Relaxed structures: Ti2Cr2C3

Films of Ti2Cr2C3 with (10-11) faces were cut to different thicknesses. Each has the bulk's composition, and bare surfaces. Indices refer to the conventional cell of the ordered crystal (R-3m). The in-plane lattice was held at the bulk's, and all atoms relaxed.

Ti2Cr2C3 (R-3m), relaxed in r2SCAN:
{"group": "R-3m", "cell": {"a": 2.957, "c": 28.34}, "sites": [["C", "3a", 0, 0, 0], ["C", "6c", 0, 0, 0.252], ["Cr", "6c", 0, 0, 0.3759], ["Ti", "6c", 0, 0, 0.1213]]}

The (10-11) surface of Ti2Cr2C3 (R-3m), 5.1 Å film, spin-polarized, relaxed in PBEsol:
14
Lattice="2.9352 0 0 -1.4676 9.4165 0 0 0 17.4347" pbc="T T F"
C 0 2.26 6.833
Cr 1.468 8.169 6.998
Ti 0 5.876 7.074
C 0 9.216 7.429
Ti 1.468 3.307 7.622
Cr 0 1.059 8.174
C 1.468 6.716 8.237
C 1.468 2.014 9.198
Cr 0 7.671 9.26
Ti 1.468 5.424 9.813
C 1.468 8.931 10.005
Cr 1.468 0.561 10.436
Ti 0 2.854 10.361
C 0 6.47 10.602

The (10-11) surface of Ti2Cr2C3 (R-3m), 5.1 Å film, spin-polarized, relaxed in r2SCAN (doubtful):
14
Lattice="2.9575 0 0 -1.4787 9.484 0 0 0 17.4347" pbc="T T F"
C 0 2.269 6.813
Cr 1.479 8.252 6.939
Ti 0 5.891 7.115
C 0 9.292 7.4
Ti 1.479 3.332 7.579
Cr 0 1.087 8.133
C 1.479 6.773 8.245
C 1.479 2.02 9.19
Cr 0 7.706 9.302
Ti 1.479 5.461 9.856
C 1.479 8.985 10.035
Ti 0 2.902 10.32
Cr 1.479 0.541 10.496
C 0 6.524 10.621

The (10-11) surface of Ti2Cr2C3 (R-3m), 7.6 Å film, spin-polarized, relaxed in PBEsol:
21
Lattice="2.9352 0 0 -1.4676 9.4165 0 0 0 19.9663" pbc="T T F"
C 0 2.221 6.923
Cr 1.468 8.257 6.931
Ti 0 5.923 7.025
C 0 9.264 7.448
Ti 1.468 3.285 7.676
C 1.468 6.821 8.111
Cr 0 1.04 8.306
Cr 0 7.851 9.144
C 1.468 1.988 9.287
Ti 1.468 5.517 9.639
C 1.468 8.959 9.983
Ti 0 2.984 10.327
C 0 6.513 10.679
Cr 1.468 0.65 10.822
Cr 1.468 7.461 11.66
C 0 1.681 11.855
Ti 0 5.216 12.291
C 0 8.654 12.518
Ti 1.468 2.579 12.941
Cr 0 0.245 13.036
C 1.468 6.281 13.043

The (10-11) surface of Ti2Cr2C3 (R-3m), 7.6 Å film, spin-polarized, relaxed in r2SCAN (doubtful):
21
Lattice="2.9575 0 0 -1.4787 9.484 0 0 0 19.9663" pbc="T T F"
Cr 1.479 8.364 6.811
C 0 2.349 6.859
Ti 0 6.007 6.996
C 0 9.376 7.37
Ti 1.479 3.412 7.644
C 1.479 6.93 8.075
Cr 0 1.153 8.16
C 1.479 2.017 9.227
Cr 0 7.955 9.167
Ti 1.479 5.579 9.658
C 1.479 9.023 9.983
Ti 0 2.984 10.309
C 0 6.545 10.74
Cr 1.479 0.607 10.8
Cr 1.479 7.41 11.807
C 0 1.632 11.891
Ti 0 5.15 12.323
C 0 8.671 12.596
Ti 1.479 2.555 12.971
C 1.479 6.214 13.107
Cr 0 0.199 13.155

The (10-11) surface of Ti2Cr2C3 (R-3m), 10.1 Å film, spin-polarized, relaxed in PBEsol:
28
Lattice="2.9352 0 0 -1.4676 9.4165 0 0 0 22.498" pbc="T T F"
C 0 2.258 6.941
Cr 1.468 8.31 6.912
Ti 0 5.98 6.982
C 0 9.304 7.453
Ti 1.468 3.318 7.696
C 1.468 6.878 8.078
Cr 0 1.072 8.314
Cr 0 7.876 9.129
C 1.468 1.99 9.314
Ti 1.468 5.561 9.594
C 1.468 8.981 10.016
Ti 0 2.99 10.321
C 0 6.579 10.617
Cr 1.468 0.656 10.945
Cr 1.468 7.616 11.553
C 0 1.693 11.881
Ti 0 5.283 12.177
C 0 8.708 12.482
Ti 1.468 2.711 12.904
C 1.468 6.283 13.184
Cr 0 0.397 13.369
Cr 0 7.201 14.184
C 1.468 1.395 14.42
Ti 1.468 4.955 14.802
C 1.468 8.386 15.045
Ti 0 2.292 15.516
C 0 6.015 15.557
Cr 0 9.379 15.586

The (10-11) surface of Ti2Cr2C3 (R-3m), 10.1 Å film, spin-polarized, relaxed in r2SCAN (doubtful):
28
Lattice="2.9575 0 0 -1.4787 9.484 0 0 0 22.498" pbc="T T F"
Cr 1.479 8.527 6.663
C 0 2.472 6.86
Ti 0 6.114 6.868
C 1.479 0.021 7.292
Ti 1.479 3.501 7.667
C 1.479 7.074 7.91
Cr 0 1.226 8.141
Cr 0 8.033 9.004
C 1.479 2.066 9.245
Ti 1.479 5.712 9.503
C 1.479 9.062 9.975
Ti 0 2.988 10.325
C 0 6.619 10.571
Cr 1.479 0.565 10.839
Cr 1.479 7.767 11.659
C 0 1.714 11.927
Ti 0 5.344 12.173
C 0 8.754 12.523
Ti 1.479 2.62 12.995
C 1.479 6.266 13.253
Cr 0 0.299 13.494
Cr 0 7.106 14.357
C 1.479 1.258 14.588
Ti 1.479 4.831 14.831
C 1.479 8.311 15.206
Ti 0 2.218 15.63
C 0 5.861 15.638
Cr 0 9.29 15.835

The (10-11) surface of Ti2Cr2C3 (R-3m), 12.7 Å film, spin-polarized, relaxed in PBEsol:
35
Lattice="2.9352 0 0 -1.4676 9.4165 0 0 0 25.0296" pbc="T T F"
C 0 2.306 6.941
Cr 1.468 8.365 6.894
Ti 0 6.039 6.954
C 0 9.354 7.44
Ti 1.468 3.357 7.708
C 1.468 6.927 8.055
Cr 0 1.11 8.309
Cr 0 7.93 9.116
C 1.468 2.008 9.323
Ti 1.468 5.594 9.556
C 1.468 9.013 10.027
Ti 0 2.992 10.331
C 0 6.618 10.583
Cr 1.468 0.648 11.01
Cr 1.468 7.595 11.532
C 0 1.702 11.914
Ti 0 5.307 12.139
C 0 8.73 12.515
Ti 1.468 2.737 12.89
C 1.468 6.343 13.115
Cr 0 0.449 13.497
Cr 0 7.396 14.019
C 1.468 1.426 14.447
Ti 1.468 5.052 14.699
C 1.468 8.448 15.003
Ti 0 2.45 15.474
C 0 6.036 15.707
Cr 1.468 0.114 15.913
Cr 1.468 6.934 16.72
C 0 1.117 16.974
Ti 0 4.687 17.322
C 0 8.107 17.589
Ti 1.468 2.005 18.076
C 1.468 5.738 18.088
Cr 1.468 9.095 18.136

The (10-11) surface of Ti2Cr2C3 (R-3m), 12.7 Å film, spin-polarized, relaxed in r2SCAN (doubtful):
35
Lattice="2.9575 0 0 -1.4787 9.484 0 0 0 25.0296" pbc="T T F"
Cr 1.479 8.616 6.597
C 0 2.539 6.819
Ti 0 6.189 6.809
C 1.479 0.102 7.239
Ti 1.479 3.571 7.621
C 1.479 7.164 7.84
Cr 0 1.296 8.106
Cr 0 8.136 8.935
C 1.479 2.144 9.208
Ti 1.479 5.792 9.426
C 1.479 9.148 9.916
Ti 0 3.07 10.281
C 0 6.718 10.492
Cr 1.479 0.653 10.805
Cr 1.479 7.81 11.543
C 0 1.763 11.885
Ti 0 5.436 12.1
C 0 8.793 12.515
Ti 1.479 2.666 12.93
C 1.479 6.339 13.145
Cr 0 0.292 13.487
Cr 0 7.449 14.224
C 1.479 1.383 14.538
Ti 1.479 5.032 14.748
C 1.479 8.438 15.114
Ti 0 2.31 15.604
C 0 5.958 15.822
Cr 0 9.45 16.095
Cr 1.479 6.806 16.924
C 0 0.937 17.189
Ti 0 4.531 17.409
C 0 7.999 17.79
Ti 1.479 1.913 18.22
C 1.479 5.563 18.211
Cr 1.479 8.97 18.432
